Relaxed structures: CuVO3

In CuVO3, every Cu atom was replaced by Ca or Co. Each began in the structure of CuVO3, and the atoms and the lattice relaxed within its symmetry.

CaVO3 (Cmcm), spin-polarized, relaxed in r2SCAN (our DFT code):
{"group": "Cmcm", "cell": {"a": 5.485, "b": 11.396, "c": 5.334}, "sites": [["Ca", "4c", 0, 0.0985, 0.25], ["O", "4c", 0, 0.295, 0.25], ["O", "8e", 0.225, 0.5, 0], ["V", "4c", 0, 0.4408, 0.25]]}

CaVO3 (Cmcm), spin-polarized, relaxed in PBEsol (our DFT code):
{"group": "Cmcm", "cell": {"a": 5.443, "b": 11.349, "c": 5.319}, "sites": [["Ca", "4c", 0, 0.0982, 0.25], ["O", "4c", 0, 0.2941, 0.25], ["O", "8e", 0.2251, 0.5, 0], ["V", "4c", 0, 0.4405, 0.25]]}

CaVO3 (Cmcm), spin-polarized, relaxed in HSE06 (our DFT code):
{"group": "Cmcm", "cell": {"a": 5.506, "b": 11.34, "c": 5.33}, "sites": [["Ca", "4c", 0, 0.0981, 0.25], ["O", "4c", 0, 0.296, 0.25], ["O", "8e", 0.2241, 0.5, 0], ["V", "4c", 0, 0.4411, 0.25]]}

CaVO3 (Cmcm), spin-polarized, relaxed in LDA (CP2K):
{"group": "Cmcm", "cell": {"a": 5.383, "b": 11.338, "c": 5.26}, "sites": [["Ca", "4c", 0, 0.1, 0.25], ["O", "4c", 0, 0.294, 0.25], ["O", "8e", 0.225, 0.5, 0], ["V", "4c", 0, 0.4405, 0.25]]}

CoVO3 (Cmcm), spin-polarized, relaxed in PBEsol (our DFT code) (doubtful):
{"group": "Cmcm", "cell": {"a": 5.23, "b": 9.858, "c": 5.165}, "sites": [["Co", "4c", 0, 0.0786, 0.25], ["O", "4c", 0, 0.2622, 0.25], ["O", "8e", 0.2382, 0.5, 0], ["V", "4c", 0, 0.4309, 0.25]]}

CoVO3 (Cmcm), spin-polarized, relaxed in HISS (our DFT code):
{"group": "Cmcm", "cell": {"a": 5.32, "b": 9.989, "c": 5.236}, "sites": [["Co", "4c", 0, 0.0725, 0.25], ["O", "4c", 0, 0.2673, 0.25], ["O", "8e", 0.2327, 0.5, 0], ["V", "4c", 0, 0.4296, 0.25]]}

CoVO3 (Cmcm), spin-polarized, relaxed in HSE06 (our DFT code):
{"group": "Cmcm", "cell": {"a": 5.33, "b": 10.018, "c": 5.245}, "sites": [["Co", "4c", 0, 0.0722, 0.25], ["O", "4c", 0, 0.2662, 0.25], ["O", "8e", 0.233, 0.5, 0], ["V", "4c", 0, 0.4291, 0.25]]}
